Relaxed structures: CsCdF3

A uniaxial stress strained CsCdF3 along [110]. Positive strain is tensile. Indices refer to the conventional cell of the ordered crystal (Pm-3m). The atoms and the rest of the lattice relaxed, so that the only stress is the imposed one.

CsCdF3 (Pm-3m), -2% uniaxial strain along [110], relaxed in PBEsol (VASP):
{"group": "Cmmm", "cell": {"a": 6.197, "b": 6.388, "c": 4.486}, "sites": [["Cd", "2c", 0, 0.5, 0.5], ["Cs", "2a", 0, 0, 0], ["F", "2b", 0, 0.5, 0], ["F", "4f", 0.25, 0.25, 0.5]]}

CsCdF3 (Pm-3m), -2% uniaxial strain along [110], relaxed in PBE (Quantum ESPRESSO):
{"group": "Cmmm", "cell": {"a": 6.305, "b": 6.488, "c": 4.569}, "sites": [["Cd", "2c", 0, 0.5, 0.5], ["Cs", "2a", 0, 0, 0], ["F", "2b", 0, 0.5, 0], ["F", "4f", 0.25, 0.25, 0.5]]}

CsCdF3 (Pm-3m), -1% uniaxial strain along [110], relaxed in PBEsol (VASP):
{"group": "Cmmm", "cell": {"a": 6.26, "b": 6.355, "c": 4.479}, "sites": [["Cd", "2c", 0, 0.5, 0.5], ["Cs", "2a", 0, 0, 0], ["F", "2b", 0, 0.5, 0], ["F", "4f", 0.25, 0.25, 0.5]]}

CsCdF3 (Pm-3m), -1% uniaxial strain along [110], relaxed in PBE (Quantum ESPRESSO):
{"group": "Cmmm", "cell": {"a": 6.37, "b": 6.461, "c": 4.559}, "sites": [["Cd", "2c", 0, 0.5, 0.5], ["Cs", "2a", 0, 0, 0], ["F", "2b", 0, 0.5, 0], ["F", "4f", 0.25, 0.25, 0.5]]}

CsCdF3 (Pm-3m), +1% uniaxial strain along [110], relaxed in PBEsol (VASP):
{"group": "Cmmm", "cell": {"a": 6.292, "b": 6.386, "c": 4.464}, "sites": [["Cd", "2c", 0, 0.5, 0.5], ["Cs", "2a", 0, 0, 0], ["F", "2b", 0, 0.5, 0], ["F", "4f", 0.25, 0.25, 0.5]]}

CsCdF3 (Pm-3m), +1% uniaxial strain along [110], relaxed in PBE (Quantum ESPRESSO):
{"group": "Cmmm", "cell": {"a": 6.407, "b": 6.498, "c": 4.539}, "sites": [["Cd", "2c", 0, 0.5, 0.5], ["Cs", "2a", 0, 0, 0], ["F", "2b", 0, 0.5, 0], ["F", "4f", 0.25, 0.25, 0.5]]}

CsCdF3 (Pm-3m), +2% uniaxial strain along [110], relaxed in PBEsol (VASP):
{"group": "Cmmm", "cell": {"a": 6.262, "b": 6.449, "c": 4.456}, "sites": [["Cd", "2c", 0, 0.5, 0.5], ["Cs", "2a", 0, 0, 0], ["F", "2b", 0, 0.5, 0], ["F", "4f", 0.25, 0.25, 0.5]]}

CsCdF3 (Pm-3m), +2% uniaxial strain along [110], relaxed in PBE (Quantum ESPRESSO):
{"group": "Cmmm", "cell": {"a": 6.382, "b": 6.563, "c": 4.53}, "sites": [["Cd", "2c", 0, 0.5, 0.5], ["Cs", "2a", 0, 0, 0], ["F", "2b", 0, 0.5, 0], ["F", "4f", 0.25, 0.25, 0.5]]}

CsCdF3 (Pm-3m), +2% uniaxial strain along [110], relaxed in r2SCAN (VASP):
{"group": "Cmmm", "cell": {"a": 6.287, "b": 6.473, "c": 4.472}, "sites": [["Cd", "2c", 0, 0.5, 0.5], ["Cs", "2a", 0, 0, 0], ["F", "2b", 0, 0.5, 0], ["F", "4f", 0.25, 0.25, 0.5]]}

CsCdF3 (Pm-3m), +2% uniaxial strain along [110], other dimensions held, relaxed in PBEsol (VASP):
{"group": "Cmmm", "cell": {"a": 6.323, "b": 6.449, "c": 4.471}, "sites": [["Cd", "2c", 0, 0.5, 0.5], ["Cs", "2a", 0, 0, 0], ["F", "2b", 0, 0.5, 0], ["F", "4f", 0.25, 0.25, 0.5]]}

CsCdF3 (Pm-3m), +2% uniaxial strain along [110], other dimensions held, relaxed in PBE (Quantum ESPRESSO):
{"group": "Cmmm", "cell": {"a": 6.434, "b": 6.563, "c": 4.55}, "sites": [["Cd", "2c", 0, 0.5, 0.5], ["Cs", "2a", 0, 0, 0], ["F", "2b", 0, 0.5, 0], ["F", "4f", 0.25, 0.25, 0.5]]}
